Relaxed structures: Al3AsSb2

One point defect at a time was put into Al3AsSb2: Al vacancy (site 4 of 6); Sb vacancy (site 4 of 4); Al interstitial. The perfect cell has 36 atoms. Its lattice was held, and the atoms relaxed.

A neutral Al vacancy (site 4 of 6) in Al3AsSb2 (P3m1), 36-atom cell, spin-polarized, relaxed in PBEsol (VASP):
{"group": "P31m", "cell": {"a": 7.336, "c": 20.947}, "sites": [["Al", "1a", 0, 0, 0.3257], ["Al", "1a", 0, 0, 0.9989], ["Al", "2b", "1/3", "2/3", 0.3296], ["Al", "2b", "1/3", "2/3", 0.6769], ["Al", "2b", "1/3", "2/3", 0.9954], ["Al", "3c", 0, 0.6643, 0.1519], ["Al", "3c", 0, 0.6713, 0.8406], ["Al", "3c", 0, 0.6813, 0.5051], ["As", "1a", 0, 0, 0.8806], ["As", "2b", "1/3", "2/3", 0.8757], ["As", "3c", 0, 0.6648, 0.0328], ["Sb", "1a", 0, 0, 0.1978], ["Sb", "1a", 0, 0, 0.5663], ["Sb", "2b", "1/3", "2/3", 0.2009], ["Sb", "2b", "1/3", "2/3", 0.548], ["Sb", "3c", 0, 0.6705, 0.3759], ["Sb", "3c", 0, 0.7175, 0.7116]]}

A neutral Sb vacancy (site 4 of 4) in Al3AsSb2 (P3m1), 36-atom cell, spin-polarized, relaxed in PBEsol (VASP):
{"group": "P31m", "cell": {"a": 7.336, "c": 20.947}, "sites": [["Al", "1a", 0, 0, 0.0009], ["Al", "1a", 0, 0, 0.2812], ["Al", "1a", 0, 0, 0.6764], ["Al", "2b", "1/3", "2/3", 0.0107], ["Al", "2b", "1/3", "2/3", 0.3277], ["Al", "2b", "1/3", "2/3", 0.6673], ["Al", "3c", 0, 0.6625, 0.8494], ["Al", "3c", 0, 0.6792, 0.4916], ["Al", "3c", 0, 0.7108, 0.1663], ["As", "1a", 0, 0, 0.8817], ["As", "2b", "1/3", "2/3", 0.8891], ["As", "3c", 0, 0.6779, 0.0452], ["Sb", "1a", 0, 0, 0.5477], ["Sb", "2b", "1/3", "2/3", 0.2013], ["Sb", "2b", "1/3", "2/3", 0.5363], ["Sb", "3c", 0, 0.6605, 0.7188], ["Sb", "3c", 0, 0.6947, 0.3613]]}

A neutral Al interstitial in Al3AsSb2 (P3m1), 36-atom cell, relaxed in PBEsol (VASP):
{"group": "P31m", "cell": {"a": 7.336, "c": 20.947}, "sites": [["Al", "1a", 0, 0, 0.7883], ["Al", "3c", 0, 0.3335, 0.1518], ["Al", "3c", 0, 0.3338, 0.4979], ["Al", "3c", 0, 0.3442, 0.8512], ["Al", "3c", 0, 0.6669, 0.3248], ["Al", "3c", 0, 0.669, 0.0022], ["Al", "3c", 0, 0.6788, 0.6704], ["As", "3c", 0, 0.3348, 0.0338], ["As", "3c", 0, 0.674, 0.8829], ["Sb", "3c", 0, 0.3338, 0.3709], ["Sb", "3c", 0, 0.3445, 0.7202], ["Sb", "3c", 0, 0.6668, 0.1979], ["Sb", "3c", 0, 0.6676, 0.544]]}
